Relaxed structures: Ni3Al

In Ni3Al, one Ni atom in 24 was replaced by Zn, Pt or Au. All runs used one cell of 32 atoms, in which the atoms and the lattice relaxed.

Ni3Al (Pm-3m), spin-polarized, relaxed in r2SCAN+rVV10:
{"group": "Pm-3m", "cell": {"a": 3.516}, "sites": [["Al", "1a", 0, 0, 0], ["Ni", "3c", 0, 0.5, 0.5]]}

Zn substituting for Ni in Ni3Al (Pm-3m), 1 in 24, spin-polarized, relaxed in r2SCAN:
{"group": "P4/mmm", "cell": {"a": 7.117, "c": 6.974}, "sites": [["Al", "4j", 0.2582, 0.2582, 0], ["Al", "4k", 0.2488, 0.2488, 0.5], ["Ni", "1b", 0, 0, 0.5], ["Ni", "1c", 0.5, 0.5, 0], ["Ni", "1d", 0.5, 0.5, 0.5], ["Ni", "2e", 0, 0.5, 0.5], ["Ni", "2f", 0, 0.5, 0], ["Ni", "8s", 0, 0.2511, 0.2485], ["Ni", "8t", 0.2502, 0.5, 0.2529], ["Zn", "1a", 0, 0, 0]]}

Zn substituting for Ni in Ni3Al (Pm-3m), 1 in 24, spin-polarized, relaxed in PBEsol:
{"group": "P4/mmm", "cell": {"a": 7.098, "c": 6.969}, "sites": [["Al", "4j", 0.2581, 0.2581, 0], ["Al", "4k", 0.2486, 0.2486, 0.5], ["Ni", "1b", 0, 0, 0.5], ["Ni", "1c", 0.5, 0.5, 0], ["Ni", "1d", 0.5, 0.5, 0.5], ["Ni", "2e", 0, 0.5, 0.5], ["Ni", "2f", 0, 0.5, 0], ["Ni", "8s", 0, 0.251, 0.2478], ["Ni", "8t", 0.25, 0.5, 0.2527], ["Zn", "1a", 0, 0, 0]]}

Zn substituting for Ni in Ni3Al (Pm-3m), 1 in 24, spin-polarized, relaxed in r2SCAN+rVV10:
{"group": "P4/mmm", "cell": {"a": 7.097, "c": 6.955}, "sites": [["Al", "4j", 0.2581, 0.2581, 0], ["Al", "4k", 0.2488, 0.2488, 0.5], ["Ni", "1b", 0, 0, 0.5], ["Ni", "1c", 0.5, 0.5, 0], ["Ni", "1d", 0.5, 0.5, 0.5], ["Ni", "2e", 0, 0.5, 0.5], ["Ni", "2f", 0, 0.5, 0], ["Ni", "8s", 0, 0.2511, 0.2485], ["Ni", "8t", 0.2502, 0.5, 0.2528], ["Zn", "1a", 0, 0, 0]]}

Zn substituting for Ni in Ni3Al (Pm-3m), 1 in 24, spin-polarized, relaxed in HSE06 (doubtful):
{"group": "P4/mmm", "cell": {"a": 7.199, "c": 6.942}, "sites": [["Al", "4j", 0.2585, 0.2585, 0], ["Al", "4k", 0.2482, 0.2482, 0.5], ["Ni", "1b", 0, 0, 0.5], ["Ni", "1c", 0.5, 0.5, 0], ["Ni", "1d", 0.5, 0.5, 0.5], ["Ni", "2e", 0, 0.5, 0.5], ["Ni", "2f", 0, 0.5, 0], ["Ni", "8s", 0, 0.2509, 0.2484], ["Ni", "8t", 0.25, 0.5, 0.253], ["Zn", "1a", 0, 0, 0]]}

Pt substituting for Ni in Ni3Al (Pm-3m), 1 in 24, spin-polarized, relaxed in r2SCAN:
{"group": "P4/mmm", "cell": {"a": 7.081, "c": 7.113}, "sites": [["Al", "4j", 0.2539, 0.2539, 0], ["Al", "4k", 0.2512, 0.2512, 0.5], ["Ni", "1b", 0, 0, 0.5], ["Ni", "1c", 0.5, 0.5, 0], ["Ni", "1d", 0.5, 0.5, 0.5], ["Ni", "2e", 0, 0.5, 0.5], ["Ni", "2f", 0, 0.5, 0], ["Ni", "8s", 0, 0.2548, 0.2563], ["Ni", "8t", 0.2506, 0.5, 0.2506], ["Pt", "1a", 0, 0, 0]]}

Pt substituting for Ni in Ni3Al (Pm-3m), 1 in 24, spin-polarized, relaxed in PBEsol:
{"group": "P4/mmm", "cell": {"a": 7.07, "c": 7.088}, "sites": [["Al", "4j", 0.2541, 0.2541, 0], ["Al", "4k", 0.251, 0.251, 0.5], ["Ni", "1b", 0, 0, 0.5], ["Ni", "1c", 0.5, 0.5, 0], ["Ni", "1d", 0.5, 0.5, 0.5], ["Ni", "2e", 0, 0.5, 0.5], ["Ni", "2f", 0, 0.5, 0], ["Ni", "8s", 0, 0.2549, 0.2558], ["Ni", "8t", 0.2507, 0.5, 0.2507], ["Pt", "1a", 0, 0, 0]]}

Pt substituting for Ni in Ni3Al (Pm-3m), 1 in 24, spin-polarized, relaxed in r2SCAN+rVV10:
{"group": "P4/mmm", "cell": {"a": 7.062, "c": 7.093}, "sites": [["Al", "4j", 0.2539, 0.2539, 0], ["Al", "4k", 0.2512, 0.2512, 0.5], ["Ni", "1b", 0, 0, 0.5], ["Ni", "1c", 0.5, 0.5, 0], ["Ni", "1d", 0.5, 0.5, 0.5], ["Ni", "2e", 0, 0.5, 0.5], ["Ni", "2f", 0, 0.5, 0], ["Ni", "8s", 0, 0.2548, 0.2562], ["Ni", "8t", 0.2506, 0.5, 0.2506], ["Pt", "1a", 0, 0, 0]]}

Pt substituting for Ni in Ni3Al (Pm-3m), 1 in 24, spin-polarized, relaxed in HSE06 (doubtful):
{"group": "P4/mmm", "cell": {"a": 7.111, "c": 7.147}, "sites": [["Al", "4j", 0.2531, 0.2531, 0], ["Al", "4k", 0.2519, 0.2519, 0.5], ["Ni", "1b", 0, 0, 0.5], ["Ni", "1c", 0.5, 0.5, 0], ["Ni", "1d", 0.5, 0.5, 0.5], ["Ni", "2e", 0, 0.5, 0.5], ["Ni", "2f", 0, 0.5, 0], ["Ni", "8s", 0, 0.2541, 0.2564], ["Ni", "8t", 0.2505, 0.5, 0.2499], ["Pt", "1a", 0, 0, 0]]}

Au substituting for Ni in Ni3Al (Pm-3m), 1 in 24, spin-polarized, relaxed in r2SCAN:
{"group": "P4/mmm", "cell": {"a": 7.115, "c": 7.077}, "sites": [["Al", "4j", 0.2579, 0.2579, 0], ["Al", "4k", 0.251, 0.251, 0.5], ["Au", "1a", 0, 0, 0], ["Ni", "1b", 0, 0, 0.5], ["Ni", "1c", 0.5, 0.5, 0], ["Ni", "1d", 0.5, 0.5, 0.5], ["Ni", "2e", 0, 0.5, 0.5], ["Ni", "2f", 0, 0.5, 0], ["Ni", "8s", 0, 0.2562, 0.2567], ["Ni", "8t", 0.251, 0.5, 0.2519]]}

Au substituting for Ni in Ni3Al (Pm-3m), 1 in 24, spin-polarized, relaxed in PBEsol:
{"group": "P4/mmm", "cell": {"a": 7.1, "c": 7.061}, "sites": [["Al", "4j", 0.2577, 0.2577, 0], ["Al", "4k", 0.2509, 0.2509, 0.5], ["Au", "1a", 0, 0, 0], ["Ni", "1b", 0, 0, 0.5], ["Ni", "1c", 0.5, 0.5, 0], ["Ni", "1d", 0.5, 0.5, 0.5], ["Ni", "2e", 0, 0.5, 0.5], ["Ni", "2f", 0, 0.5, 0], ["Ni", "8s", 0, 0.2562, 0.2564], ["Ni", "8t", 0.2511, 0.5, 0.2517]]}

Au substituting for Ni in Ni3Al (Pm-3m), 1 in 24, spin-polarized, relaxed in r2SCAN+rVV10:
{"group": "P4/mmm", "cell": {"a": 7.095, "c": 7.056}, "sites": [["Al", "4j", 0.2578, 0.2578, 0], ["Al", "4k", 0.2509, 0.2509, 0.5], ["Au", "1a", 0, 0, 0], ["Ni", "1b", 0, 0, 0.5], ["Ni", "1c", 0.5, 0.5, 0], ["Ni", "1d", 0.5, 0.5, 0.5], ["Ni", "2e", 0, 0.5, 0.5], ["Ni", "2f", 0, 0.5, 0], ["Ni", "8s", 0, 0.2561, 0.2567], ["Ni", "8t", 0.251, 0.5, 0.2519]]}

Au substituting for Ni in Ni3Al (Pm-3m), 1 in 24, spin-polarized, relaxed in HSE06 (doubtful):
{"group": "P4/mmm", "cell": {"a": 7.153, "c": 7.12}, "sites": [["Al", "4j", 0.2579, 0.2579, 0], ["Al", "4k", 0.2516, 0.2516, 0.5], ["Au", "1a", 0, 0, 0], ["Ni", "1b", 0, 0, 0.5], ["Ni", "1c", 0.5, 0.5, 0], ["Ni", "1d", 0.5, 0.5, 0.5], ["Ni", "2e", 0, 0.5, 0.5], ["Ni", "2f", 0, 0.5, 0], ["Ni", "8s", 0, 0.255, 0.2561], ["Ni", "8t", 0.2507, 0.5, 0.2511]]}
